Relaxed structures: Zn3S2Se

Biaxial strain was applied to Zn3S2Se in the (0001) plane. Positive strain is tensile. Indices refer to the conventional cell of the ordered crystal (P3m1). The atoms and the rest of the lattice relaxed, so that the only stress is the imposed one.

Zn3S2Se (P3m1), -1% biaxial strain in the (0001) plane, relaxed in PBEsol (GPAW):
{"group": "P3m1", "cell": {"a": 3.81, "c": 19.028}, "sites": [["S", "1a", 0, 0, 0.451], ["S", "1b", "1/3", "2/3", 0.1273], ["S", "1c", "2/3", "1/3", 0.2891], ["S", "1c", "2/3", "1/3", 0.965], ["Se", "1a", 0, 0, 0.7948], ["Se", "1b", "1/3", "2/3", 0.619], ["Zn", "1a", 0, 0, 0.3291], ["Zn", "1a", 0, 0, 0.6677], ["Zn", "1b", "1/3", "2/3", 0.0051], ["Zn", "1b", "1/3", "2/3", 0.4909], ["Zn", "1c", "2/3", "1/3", 0.1673], ["Zn", "1c", "2/3", "1/3", 0.8437]]}

Zn3S2Se (P3m1), +1% biaxial strain in the (0001) plane, relaxed in PBEsol (GPAW):
{"group": "P3m1", "cell": {"a": 3.887, "c": 18.786}, "sites": [["S", "1a", 0, 0, 0.452], ["S", "1b", "1/3", "2/3", 0.1283], ["S", "1c", "2/3", "1/3", 0.2901], ["S", "1c", "2/3", "1/3", 0.9658], ["Se", "1a", 0, 0, 0.7959], ["Se", "1b", "1/3", "2/3", 0.6202], ["Zn", "1a", 0, 0, 0.3282], ["Zn", "1a", 0, 0, 0.6666], ["Zn", "1b", "1/3", "2/3", 0.0042], ["Zn", "1b", "1/3", "2/3", 0.49], ["Zn", "1c", "2/3", "1/3", 0.1663], ["Zn", "1c", "2/3", "1/3", 0.8425]]}

Zn3S2Se (P3m1), +2% biaxial strain in the (0001) plane, relaxed in PBEsol (GPAW):
{"group": "P3m1", "cell": {"a": 3.925, "c": 18.67}, "sites": [["S", "1a", 0, 0, 0.4524], ["S", "1b", "1/3", "2/3", 0.1287], ["S", "1c", "2/3", "1/3", 0.2905], ["S", "1c", "2/3", "1/3", 0.9662], ["Se", "1a", 0, 0, 0.7964], ["Se", "1b", "1/3", "2/3", 0.6207], ["Zn", "1a", 0, 0, 0.3277], ["Zn", "1a", 0, 0, 0.6661], ["Zn", "1b", "1/3", "2/3", 0.0038], ["Zn", "1b", "1/3", "2/3", 0.4896], ["Zn", "1c", "2/3", "1/3", 0.1659], ["Zn", "1c", "2/3", "1/3", 0.842]]}

Zn3S2Se (P3m1), +2% biaxial strain in the (0001) plane, other dimensions held, relaxed in PBEsol (GPAW):
{"group": "P3m1", "cell": {"a": 3.925, "c": 18.906}, "sites": [["S", "1a", 0, 0, 0.452], ["S", "1b", "1/3", "2/3", 0.1282], ["S", "1c", "2/3", "1/3", 0.2901], ["S", "1c", "2/3", "1/3", 0.9657], ["Se", "1a", 0, 0, 0.796], ["Se", "1b", "1/3", "2/3", 0.6204], ["Zn", "1a", 0, 0, 0.3282], ["Zn", "1a", 0, 0, 0.6665], ["Zn", "1b", "1/3", "2/3", 0.0041], ["Zn", "1b", "1/3", "2/3", 0.4901], ["Zn", "1c", "2/3", "1/3", 0.1663], ["Zn", "1c", "2/3", "1/3", 0.8423]]}
